Relaxed structures: LaY

Films of LaY with (11-20) faces were cut to different thicknesses. Each has the bulk's composition, and bare surfaces. The in-plane lattice was held at the bulk's, and all atoms relaxed.

LaY (P-6m2), relaxed in PBEsol (Quantum ESPRESSO):
{"group": "P-6m2", "cell": {"a": 3.616, "c": 5.812}, "sites": [["La", "1f", "2/3", "1/3", 0.5], ["Y", "1a", 0, 0, 0]]}

The (11-20) surface of LaY (P-6m2), 5.4 Å film, relaxed in PBEsol (Quantum ESPRESSO):
6
Lattice="5.8119 0 0 0 6.2628 0 0 0 16.6192" pbc="T T F"
La 2.906 3.35 6.479
Y 0 0.869 6.608
Y 0 4.126 8.31
La 2.906 6.224 8.31
Y 0 0.869 10.011
La 2.906 3.35 10.14

The (11-20) surface of LaY (P-6m2), 7.2 Å film, relaxed in PBEsol (Quantum ESPRESSO):
8
Lattice="5.8119 0 0 0 6.2628 0 0 0 18.4289" pbc="T T F"
La 2.906 3.427 6.434
Y 0 0.82 6.594
Y 0 4.086 8.367
La 2.906 0.017 8.462
La 2.906 3.149 9.967
Y 0 0.955 10.062
Y 0 3.951 11.835
La 2.906 0.296 11.995

The (11-20) surface of LaY (P-6m2), 9.0 Å film, relaxed in PBEsol (Quantum ESPRESSO):
10
Lattice="5.8119 0 0 0 6.2628 0 0 0 20.2385" pbc="T T F"
La 2.906 3.342 6.481
Y 0 0.901 6.617
Y 0 4.119 8.346
La 2.906 0.016 8.369
Y 0 0.983 10.119
La 2.906 3.135 10.119
La 2.906 0.016 11.87
Y 0 4.119 11.893
Y 0 0.901 13.621
La 2.906 3.342 13.757

The (11-20) surface of LaY (P-6m2), 10.9 Å film, relaxed in PBEsol (Quantum ESPRESSO):
12
Lattice="5.8119 0 0 0 6.2628 0 0 0 22.0481" pbc="T T F"
La 2.906 3.404 6.446
Y 0 0.865 6.617
Y 0 4.12 8.342
La 2.906 6.253 8.413
La 2.906 3.166 10.013
Y 0 0.98 10.098
La 2.906 0.035 12.035
Y 0 4.112 11.95
La 2.906 3.122 13.635
Y 0 0.989 13.707
Y 0 3.996 15.431
La 2.906 0.272 15.602
